Relaxed structures: Ga5Al3TeSe7

In Ga5Al3TeSe7, one Se atom in 21 (site 3 of 7) was replaced by P or Br. All runs used one cell of 48 atoms, in which the atoms and the lattice relaxed.

Ga5Al3TeSe7 (P3m1), relaxed in rVV10:
{"group": "P3m1", "cell": {"a": 3.873, "c": 32.509}, "sites": [["Al", "1a", 0, 0, 0.0394], ["Al", "1a", 0, 0, 0.455], ["Al", "1a", 0, 0, 0.96], ["Ga", "1a", 0, 0, 0.5319], ["Ga", "1b", "1/3", "2/3", 0.2099], ["Ga", "1b", "1/3", "2/3", 0.2861], ["Ga", "1c", "2/3", "1/3", 0.7147], ["Ga", "1c", "2/3", "1/3", 0.791], ["Se", "1a", 0, 0, 0.174], ["Se", "1a", 0, 0, 0.322], ["Se", "1a", 0, 0, 0.6788], ["Se", "1a", 0, 0, 0.8269], ["Se", "1b", "1/3", "2/3", 0.0742], ["Se", "1b", "1/3", "2/3", 0.9252], ["Se", "1c", "2/3", "1/3", 0.4205], ["Te", "1c", "2/3", "1/3", 0.5755]]}

Ga5Al3TeSe7 (P3m1), relaxed in r2SCAN+D3(BJ)-ATM:
{"group": "P3m1", "cell": {"a": 3.795, "c": 32.805}, "sites": [["Al", "1a", 0, 0, 0.0391], ["Al", "1a", 0, 0, 0.4561], ["Al", "1a", 0, 0, 0.9607], ["Ga", "1a", 0, 0, 0.5313], ["Ga", "1b", "1/3", "2/3", 0.2109], ["Ga", "1b", "1/3", "2/3", 0.2851], ["Ga", "1c", "2/3", "1/3", 0.7154], ["Ga", "1c", "2/3", "1/3", 0.7896], ["Se", "1a", 0, 0, 0.1762], ["Se", "1a", 0, 0, 0.3197], ["Se", "1a", 0, 0, 0.6808], ["Se", "1a", 0, 0, 0.8243], ["Se", "1b", "1/3", "2/3", 0.0731], ["Se", "1b", "1/3", "2/3", 0.9267], ["Se", "1c", "2/3", "1/3", 0.4223], ["Te", "1c", "2/3", "1/3", 0.5737]]}

P substituting for Se (site 3 of 7) in Ga5Al3TeSe7 (P3m1), 1 in 21, relaxed in r2SCAN+D3(BJ):
{"group": "P31m", "cell": {"a": 6.582, "c": 32.127}, "sites": [["Al", "3c", 0, 0.321, 0.044], ["Al", "3c", 0, 0.3324, 0.9637], ["Al", "3c", 0, 0.3333, 0.5439], ["Ga", "1a", 0, 0, 0.7165], ["Ga", "1a", 0, 0, 0.7922], ["Ga", "2b", "1/3", "2/3", 0.7164], ["Ga", "2b", "1/3", "2/3", 0.7921], ["Ga", "3c", 0, 0.3333, 0.4671], ["Ga", "3c", 0, 0.6663, 0.2055], ["Ga", "3c", 0, 0.6666, 0.2813], ["P", "1a", 0, 0, 0.074], ["Se", "1a", 0, 0, 0.9285], ["Se", "2b", "1/3", "2/3", 0.0746], ["Se", "2b", "1/3", "2/3", 0.929], ["Se", "3c", 0, 0.3326, 0.1706], ["Se", "3c", 0, 0.3333, 0.6811], ["Se", "3c", 0, 0.3333, 0.3167], ["Se", "3c", 0, 0.3335, 0.8273], ["Se", "3c", 0, 0.6667, 0.5782], ["Te", "3c", 0, 0.6667, 0.4238]]}

P substituting for Se (site 3 of 7) in Ga5Al3TeSe7 (P3m1), 1 in 21, relaxed in rVV10:
{"group": "P31m", "cell": {"a": 6.72, "c": 32.085}, "sites": [["Al", "3c", 0, 0.3183, 0.0441], ["Al", "3c", 0, 0.3322, 0.9632], ["Al", "3c", 0, 0.3333, 0.5449], ["Ga", "1a", 0, 0, 0.7154], ["Ga", "1a", 0, 0, 0.7927], ["Ga", "2b", "1/3", "2/3", 0.7153], ["Ga", "2b", "1/3", "2/3", 0.7926], ["Ga", "3c", 0, 0.3333, 0.4669], ["Ga", "3c", 0, 0.6661, 0.205], ["Ga", "3c", 0, 0.6667, 0.2824], ["P", "1a", 0, 0, 0.0749], ["Se", "1a", 0, 0, 0.9272], ["Se", "2b", "1/3", "2/3", 0.0749], ["Se", "2b", "1/3", "2/3", 0.9279], ["Se", "3c", 0, 0.3324, 0.1692], ["Se", "3c", 0, 0.3333, 0.679], ["Se", "3c", 0, 0.3334, 0.3188], ["Se", "3c", 0, 0.3335, 0.8287], ["Se", "3c", 0, 0.6667, 0.5797], ["Te", "3c", 0, 0.6667, 0.4227]]}

P substituting for Se (site 3 of 7) in Ga5Al3TeSe7 (P3m1), 1 in 21, relaxed in r2SCAN+D3(BJ)-ATM:
{"group": "P31m", "cell": {"a": 6.589, "c": 32.281}, "sites": [["Al", "3c", 0, 0.6667, 0.4563], ["Al", "3c", 0, 0.6676, 0.0362], ["Al", "3c", 0, 0.6788, 0.9561], ["Ga", "1a", 0, 0, 0.2078], ["Ga", "1a", 0, 0, 0.2833], ["Ga", "2b", "1/3", "2/3", 0.2079], ["Ga", "2b", "1/3", "2/3", 0.2833], ["Ga", "3c", 0, 0.3334, 0.719], ["Ga", "3c", 0, 0.3337, 0.7944], ["Ga", "3c", 0, 0.6667, 0.5328], ["P", "1a", 0, 0, 0.9264], ["Se", "1a", 0, 0, 0.0711], ["Se", "2b", "1/3", "2/3", 0.0706], ["Se", "2b", "1/3", "2/3", 0.9257], ["Se", "3c", 0, 0.3333, 0.4222], ["Se", "3c", 0, 0.6665, 0.1729], ["Se", "3c", 0, 0.6667, 0.6838], ["Se", "3c", 0, 0.6667, 0.3185], ["Se", "3c", 0, 0.6674, 0.8291], ["Te", "3c", 0, 0.3333, 0.5759]]}

Br substituting for Se (site 3 of 7) in Ga5Al3TeSe7 (P3m1), 1 in 21, spin-polarized, relaxed in r2SCAN+D3(BJ):
{"group": "P31m", "cell": {"a": 6.566, "c": 32.643}, "sites": [["Al", "3c", 0, 0.3333, 0.5441], ["Al", "3c", 0, 0.3364, 0.96], ["Al", "3c", 0, 0.3666, 0.0373], ["Br", "1a", 0, 0, 0.0726], ["Ga", "1a", 0, 0, 0.7149], ["Ga", "1a", 0, 0, 0.7894], ["Ga", "2b", "1/3", "2/3", 0.7149], ["Ga", "2b", "1/3", "2/3", 0.7894], ["Ga", "3c", 0, 0.3333, 0.4685], ["Ga", "3c", 0, 0.6665, 0.2851], ["Ga", "3c", 0, 0.6666, 0.2106], ["Se", "1a", 0, 0, 0.9272], ["Se", "2b", "1/3", "2/3", 0.0766], ["Se", "2b", "1/3", "2/3", 0.9255], ["Se", "3c", 0, 0.3329, 0.1757], ["Se", "3c", 0, 0.3332, 0.32], ["Se", "3c", 0, 0.3333, 0.8242], ["Se", "3c", 0, 0.3333, 0.6799], ["Se", "3c", 0, 0.6667, 0.578], ["Te", "3c", 0, 0.6667, 0.426]]}

Br substituting for Se (site 3 of 7) in Ga5Al3TeSe7 (P3m1), 1 in 21, spin-polarized, relaxed in rVV10:
{"group": "P31m", "cell": {"a": 6.724, "c": 32.463}, "sites": [["Al", "3c", 0, 0.3333, 0.5453], ["Al", "3c", 0, 0.3366, 0.9596], ["Al", "3c", 0, 0.3664, 0.038], ["Br", "1a", 0, 0, 0.0733], ["Ga", "1a", 0, 0, 0.7138], ["Ga", "1a", 0, 0, 0.7902], ["Ga", "2b", "1/3", "2/3", 0.7138], ["Ga", "2b", "1/3", "2/3", 0.7902], ["Ga", "3c", 0, 0.3333, 0.4683], ["Ga", "3c", 0, 0.6665, 0.2857], ["Ga", "3c", 0, 0.6665, 0.2092], ["Se", "1a", 0, 0, 0.9267], ["Se", "2b", "1/3", "2/3", 0.0774], ["Se", "2b", "1/3", "2/3", 0.9249], ["Se", "3c", 0, 0.3328, 0.1732], ["Se", "3c", 0, 0.3332, 0.3215], ["Se", "3c", 0, 0.3333, 0.826], ["Se", "3c", 0, 0.3333, 0.6781], ["Se", "3c", 0, 0.6667, 0.5797], ["Te", "3c", 0, 0.6667, 0.4247]]}

Br substituting for Se (site 3 of 7) in Ga5Al3TeSe7 (P3m1), 1 in 21, spin-polarized, relaxed in r2SCAN+D3(BJ)-ATM:
{"group": "P31m", "cell": {"a": 6.571, "c": 32.818}, "sites": [["Al", "3c", 0, 0.6329, 0.963], ["Al", "3c", 0, 0.6635, 0.04], ["Al", "3c", 0, 0.6667, 0.456], ["Br", "1a", 0, 0, 0.928], ["Ga", "1a", 0, 0, 0.2109], ["Ga", "1a", 0, 0, 0.285], ["Ga", "2b", "1/3", "2/3", 0.2108], ["Ga", "2b", "1/3", "2/3", 0.285], ["Ga", "3c", 0, 0.3334, 0.7892], ["Ga", "3c", 0, 0.3335, 0.715], ["Ga", "3c", 0, 0.6667, 0.5312], ["Se", "1a", 0, 0, 0.0725], ["Se", "2b", "1/3", "2/3", 0.0743], ["Se", "2b", "1/3", "2/3", 0.9239], ["Se", "3c", 0, 0.3333, 0.4222], ["Se", "3c", 0, 0.6666, 0.3197], ["Se", "3c", 0, 0.6668, 0.6803], ["Se", "3c", 0, 0.6668, 0.1762], ["Se", "3c", 0, 0.667, 0.8239], ["Te", "3c", 0, 0.3333, 0.5735]]}
